Relaxed structures: BeO

In BeO, every Be atom was replaced by Zn or Ba. Each began in the structure of BeO, and the atoms and the lattice relaxed within its symmetry.

BeO (P63mc), relaxed in PBE (GPAW):
{"group": "P6_3mc", "cell": {"a": 2.727, "c": 4.428}, "sites": [["Be", "2b", "1/3", "2/3", 0.9999], ["O", "2b", "1/3", "2/3", 0.3776]]}

BaO (P63/mmc), relaxed in PBEsol (VASP):
{"group": "P6_3/mmc", "cell": {"a": 4.49, "c": 5.523}, "sites": [["Ba", "2d", "1/3", "2/3", 0.75], ["O", "2c", "1/3", "2/3", 0.25]]}

BaO (P63/mmc), relaxed in PBE (GPAW):
{"group": "P6_3/mmc", "cell": {"a": 4.578, "c": 5.639}, "sites": [["Ba", "2d", "1/3", "2/3", 0.75], ["O", "2c", "1/3", "2/3", 0.25]]}
